W3Hf4MoSi8 (Pm)

This crystal was modelled from W3Ti4MoSi8 (Pm; itself made from TiSi by substitution) by replacing Ti by Hf.

How was it computed?
Structure relaxed by PBEsol in the program GPAW. Relaxed separately: the machine-learned potential MACE-MPA-0, r2SCAN (our DFT code) and LDA (our DFT code).

Computing times, on virtual CPUs of a shared Intel Xeon (Granite Rapids) server
Method | k-points | One run
PBEsol (GPAW) | 5×8×3 | not given
LDA (our DFT code) | 5×8×3 | 74 s on 1 CPU
r2SCAN (our DFT code) | 5×8×3 | 1.8 min on 2 CPUs
MACE-MPA-0 | n/a | under 1 s on 1 CPU
One run is the wall time to compute the 16-atom cell from scratch, at fixed geometry with those k-points, plus any analysis of its bands, orbitals and charges, which differs between methods.

The density of states is a broadened average over interpolated bands, and can be 20% or more from the value at the Fermi level itself.

Where are the atoms?
The crystal is monoclinic (Pm). Its primitive cell in POSCAR format:
W3Hf4MoSi8
1.0
-0.021 6.2823 0
0 0 3.9625
9.9146 -0.0205 0
Si Hf Mo W
8 4 1 3
Direct
0.5461 0 0.4219
0.451 0.5 0.0661
0.9524 0.5 0.1637
0.0357 0 0.306
0.5507 0 0.9354
0.4553 0.5 0.5769
0.9636 0.5 0.6937
0.0452 0 0.8362
0.3225 0.5 0.3114
0.8275 0.5 0.4314
0.6762 0 0.6894
0.1734 0 0.5698
0.6724 0 0.1783
0.1874 0 0.0663
0.3286 0.5 0.8212
0.8119 0.5 0.9324

What does the calculation predict?
Method | Formation energy (eV/atom) | Volume per atom (Å³) | Bulk modulus (GPa) | Density of states within 0.4 eV of E_F (states/eV per atom)
PBEsol | −0.433 | 15.43 | n/a | 0.58
MACE-MPA-0 | −0.400 | 15.63 | 186 | n/a
r2SCAN | −0.371 | 15.49 | n/a | 0.48
LDA | −0.443 | 15.02 | n/a | 0.57

It has no band gap in PBEsol, and the states at the Fermi level are mainly W d and Hf d.

What is known of its stability?
At 0 K, MACE-MPA-0 finds it unstable, with imaginary vibration in a supercell of 64 atoms (down to 87i cm⁻¹).